Orthorhombic Y2ScGaN4 from first principles

The starting structure is that of ScN (Fm-3m), with 1/2 of the Sc replaced by Y and 1/4 of the Sc replaced by Ga in one ordered arrangement.

How was it computed?
We optimised the atoms and lattice with plane-wave r2SCAN in VASP, keeping the symmetry. We then ran the hybrid HSE06 (VASP) on the result. For comparison we relaxed it with PBEsol (Quantum ESPRESSO).

Computing times, on virtual CPUs of a shared Intel Xeon server
Method | k-points | One run
r2SCAN (VASP) | 8×6×4 | not given
PBEsol (Quantum ESPRESSO) | 8×6×4 | 3.1 min on 2 CPUs
r2SCAN+rVV10 (VASP) | 8×6×4 | not given
HSE06 (VASP) | 4×3×2 | not given
Hartree-Fock (VASP) | 4×3×2 | not given
One run is the wall time to compute the 8-atom cell from scratch, at fixed geometry with those k-points, plus any analysis of its bands, orbitals and charges, which differs between methods.

A machine-learned potential finds that this structure, once disturbed, distorts and gains at least 37 meV per atom.

What does the calculation predict?
Property | r2SCAN | HSE06 | PBEsol
Band gap (eV) | 0.87 | 1.54 | 0.40
Formation energy (eV/atom) | −1.434 | n/a | −1.336
Volume per atom (Å³) | 12.85 | n/a | 12.59
Harmonic-mean electron mass (m_e) | 0.231 | n/a | 0.176
Harmonic-mean hole mass (m_e) | 0.36 | n/a | 0.32

In r2SCAN the gap is direct; the valence edge is mainly N p; the conduction edge is mainly Sc d and Y d. Hartree-Fock typically makes a semiconductor's gap 5.9 eV too wide. Hartree-Fock in the program VASP disagrees on the band gap, giving 8.72 eV. RPA@r2SCAN in the program VASP has no result, as it didn't converge within the allowed steps.

What is known of its stability?
At 0 K, the machine-learned potential PET-MAD-S 1.6 finds it unstable, with imaginary vibration at the zone centre (down to 178i cm⁻¹).

Where are the atoms?
Orthorhombic, Pmmm (No. 47), with a = 3.327 Å, b = 4.678 Å, c = 6.605 Å
N 2r (0, 1/2, 0.252), 1d (1/2, 0, 1/2), 1b (1/2, 0, 0)
Sc 1f (1/2, 1/2, 0)
Ga 1h (1/2, 1/2, 1/2)
Y 2q (0, 0, 0.254)